Computed properties of BaPo (Fm-3m)

The starting structure is a calculated one from the Materials Cloud three-dimensional crystals database, as copied in the data set Massive Atomic Diversity.

How was it computed?
Structure relaxed by HSE06 in our DFT code. Also run on that structure: r2SCAN+D4+SOC (our DFT code). Relaxed separately: r2SCAN (our DFT code).

Computing times, on virtual CPUs of a shared AMD EPYC server
Method | k-points | One run
HSE06 (our DFT code) | 7×7×7 | 31 s on 4 CPUs
HSE06 (VASP) | 3×3×3 | not given
r2SCAN (our DFT code) | 7×7×7 | 21 s on 1 CPU
r2SCAN+D4+SOC (our DFT code) | 7×7×7 | 31 s on 1 CPU
SCAN+rVV10 (VASP) | 7×7×7 | not given
sX-LDA (VASP) | 4×4×4 | not given
One run is the wall time to compute the 2-atom cell from scratch, at fixed geometry with those k-points, plus any analysis of its bands, orbitals and charges, which differs between methods. Semilocal runs correct the energies, forces and stresses of HSE06 (VASP) for a coarse k-mesh, and a single run's time leaves them out.

Spin-orbit coupling splits the 6p bands of Po by 2 eV or more, so the gaps, masses and densities of states of a method without it are rough.

Where are the atoms?
The crystal is cubic (Fm-3m). Its primitive cell in POSCAR format:
BaPo
1.0
0 3.5911 3.5911
3.5911 0 3.5911
3.5911 3.5911 0
Ba Po
1 1
Direct
0 0 0
0.5 0.5 0.5

What is known of its stability?
At 0 K, PBEsol in our DFT code finds no imaginary vibration at the zone centre.

What does the calculation predict?
Band gap (eV): HSE06 gives 2.09, r2SCAN gives 1.83, r2SCAN+D4+SOC gives 1.10
Formation energy (eV/atom): HSE06 gives −1.835, r2SCAN gives −1.883
Volume per atom (Å³): HSE06 gives 46.31, r2SCAN gives 46.69
Harmonic-mean electron mass (m_e): r2SCAN gives 0.368, r2SCAN+D4+SOC gives 0.349
Harmonic-mean hole mass (m_e): r2SCAN gives 0.35, r2SCAN+D4+SOC gives 0.24

In HSE06 the gap is indirect; the valence edge is mainly Po p. The machine-learned potential PET-MAD-S 1.6+D3(BJ) has no result, as it shrinks the cell's volume by over 3%, and such a cell with this element isn't given.

What has been measured?
The measured lattice constant a is 7.119 Å at 295 K (quoted by Dalven, 1974), while HSE06 gives 7.182 Å.